Relaxed structures: Rh

The amount of V in Rh was varied, by putting it in place of one Rh atom in cells of 27, 16 and 8 atoms. In each cell the atoms and the lattice relaxed.

Rh (Fm-3m), relaxed in vdW-DF3-opt2 (Quantum ESPRESSO):
{"group": "Fm-3m", "cell": {"a": 3.805}, "sites": [["Rh", "4a", 0, 0, 0]]}

V substituting for Rh in Rh (Fm-3m), 3.7% V, relaxed in r2SCAN (our DFT code):
{"group": "Fm-3m", "cell": {"a": 11.389}, "sites": [["Rh", "24e", 0, 0, 0.3332], ["Rh", "32f", 0.167, 0.167, 0.333], ["Rh", "48h", 0, 0.1639, 0.1639], ["V", "4a", 0, 0, 0]]}

V substituting for Rh in Rh (Fm-3m), 3.7% V, relaxed in PBEsol (our DFT code):
{"group": "Fm-3m", "cell": {"a": 11.329}, "sites": [["Rh", "24e", 0, 0, 0.3331], ["Rh", "32f", 0.1669, 0.1669, 0.3331], ["Rh", "48h", 0, 0.1642, 0.1642], ["V", "4a", 0, 0, 0]]}

V substituting for Rh in Rh (Fm-3m), 3.7% V, relaxed in vdW-DF3-opt2 (Quantum ESPRESSO):
{"group": "Fm-3m", "cell": {"a": 11.403}, "sites": [["Rh", "24e", 0, 0, 0.3332], ["Rh", "32f", 0.167, 0.167, 0.333], ["Rh", "48h", 0, 0.1641, 0.1641], ["V", "4a", 0, 0, 0]]}

V substituting for Rh in Rh (Fm-3m), 3.7% V, relaxed in HSE06 (our DFT code):
{"group": "Fm-3m", "cell": {"a": 11.326}, "sites": [["Rh", "24e", 0, 0, 0.3339], ["Rh", "32f", 0.1677, 0.1677, 0.3323], ["Rh", "48h", 0, 0.1632, 0.1632], ["V", "4a", 0, 0, 0]]}

V substituting for Rh in Rh (Fm-3m), 6.25% V, relaxed in r2SCAN (our DFT code):
{"group": "Im-3m", "cell": {"a": 7.588}, "sites": [["Rh", "6b", 0, 0, 0.5], ["Rh", "24h", 0, 0.2479, 0.2479], ["V", "2a", 0, 0, 0]]}

V substituting for Rh in Rh (Fm-3m), 6.25% V, relaxed in PBEsol (our DFT code):
{"group": "Im-3m", "cell": {"a": 7.549}, "sites": [["Rh", "6b", 0, 0, 0.5], ["Rh", "24h", 0, 0.2481, 0.2481], ["V", "2a", 0, 0, 0]]}

V substituting for Rh in Rh (Fm-3m), 6.25% V, relaxed in vdW-DF3-opt2 (Quantum ESPRESSO):
{"group": "Im-3m", "cell": {"a": 7.598}, "sites": [["Rh", "6b", 0, 0, 0.5], ["Rh", "24h", 0, 0.248, 0.248], ["V", "2a", 0, 0, 0]]}

V substituting for Rh in Rh (Fm-3m), 6.25% V, relaxed in HSE06 (our DFT code):
{"group": "Im-3m", "cell": {"a": 7.545}, "sites": [["Rh", "6b", 0, 0, 0.5], ["Rh", "24h", 0, 0.2476, 0.2476], ["V", "2a", 0, 0, 0]]}

V substituting for Rh in Rh (Fm-3m), 12.5% V, relaxed in r2SCAN (our DFT code):
{"group": "Fm-3m", "cell": {"a": 7.574}, "sites": [["Rh", "4b", 0, 0, 0.5], ["Rh", "24d", 0, 0.25, 0.25], ["V", "4a", 0, 0, 0]]}

V substituting for Rh in Rh (Fm-3m), 12.5% V, relaxed in PBEsol (our DFT code):
{"group": "Fm-3m", "cell": {"a": 7.536}, "sites": [["Rh", "4b", 0, 0, 0.5], ["Rh", "24d", 0, 0.25, 0.25], ["V", "4a", 0, 0, 0]]}

V substituting for Rh in Rh (Fm-3m), 12.5% V, relaxed in LDA (Quantum ESPRESSO):
{"group": "Fm-3m", "cell": {"a": 7.49}, "sites": [["Rh", "4b", 0, 0, 0.5], ["Rh", "24d", 0, 0.25, 0.25], ["V", "4a", 0, 0, 0]]}

V substituting for Rh in Rh (Fm-3m), 12.5% V, relaxed in vdW-DF3-opt2 (Quantum ESPRESSO):
{"group": "Fm-3m", "cell": {"a": 7.583}, "sites": [["Rh", "4b", 0, 0, 0.5], ["Rh", "24d", 0, 0.25, 0.25], ["V", "4a", 0, 0, 0]]}

V substituting for Rh in Rh (Fm-3m), 12.5% V, relaxed in TPSS (VASP):
{"group": "Fm-3m", "cell": {"a": 7.58}, "sites": [["Rh", "4b", 0, 0, 0.5], ["Rh", "24d", 0, 0.25, 0.25], ["V", "4a", 0, 0, 0]]}

V substituting for Rh in Rh (Fm-3m), 12.5% V, relaxed in HSE06 (our DFT code):
{"group": "Fm-3m", "cell": {"a": 7.53}, "sites": [["Rh", "4b", 0, 0, 0.5], ["Rh", "24d", 0, 0.25, 0.25], ["V", "4a", 0, 0, 0]]}
